In4NPBi2 (P3m1)

This crystal was modelled from Ga4NPAs2 (P3m1; itself made from GaN by substitution) by replacing Ga by In, then replacing As by Bi.

PBEsol: plane-wave DFT (GPAW), gave the structure
PET-MAD-S 1.6: machine-learned potential, relaxed for itself
r2SCAN: meta-GGA DFT (VASP), relaxed for itself

Computing times, on virtual CPUs of a shared Intel Xeon server
Method | k-points | One run
PBEsol (GPAW) | 10×10×3 | 2.1 min on 8 CPUs
r2SCAN (VASP) | 10×10×3 | not given
TASK (VASP) | 10×10×3 | not given
HSE06 (VASP) | 6×6×2 | not given
HSEsol (VASP) | 6×6×2 | not given
PET-MAD-S 1.6 | n/a | under 1 s on 1 CPU
One run is the wall time to compute the 8-atom cell from scratch, at fixed geometry with those k-points, plus any analysis of its bands, orbitals and charges, which differs between methods.

An atom moved by 1.0 Å as the cell relaxed, so its bonds may not be those that it was built with. The cell's proportions changed by 44% as it relaxed. A machine-learned potential finds that this structure, once disturbed, distorts and gains at least 46 meV per atom. The formation energy's elemental references include orthorhombic P. The density of states is a broadened average over interpolated bands, and can be 20% or more from the value at the Fermi level itself. A review of the runs doubts the density of states and volume per atom from r2SCAN (VASP) and PET-MAD-S 1.6, as this method may have relaxed the cell to another structure than the given one.

Trigonal, P3m1 (No. 156), with a = 3.689 Å, c = 17.604 Å
N 1a (0, 0, 0.2072)
P 1b (1/3, 2/3, 0.3889)
In 1b (1/3, 2/3, 0.2447), 1a (0, 0, 0.4597), 1b (1/3, 2/3, 0.7767), 1a (0, 0, 0.0854)
Bi 1b (1/3, 2/3, 0.9629), 1a (0, 0, 0.6246)

Property | Method and value
Formation energy (eV/atom) | PBEsol gives 0.171, PET-MAD-S 1.6 gives 0.104, r2SCAN gives 0.114
Volume per atom (Å³) | PBEsol gives 25.93, PET-MAD-S 1.6 gives 27.81, r2SCAN gives 28.32
Density of states at E_F (states/eV per atom) | PBEsol gives 0.40, r2SCAN gives 0.26

It has no band gap in PBEsol.

At 0 K, PET-MAD-S 1.6 finds almost no stiffness against one strain. In PBEsol it is unstable against its elements.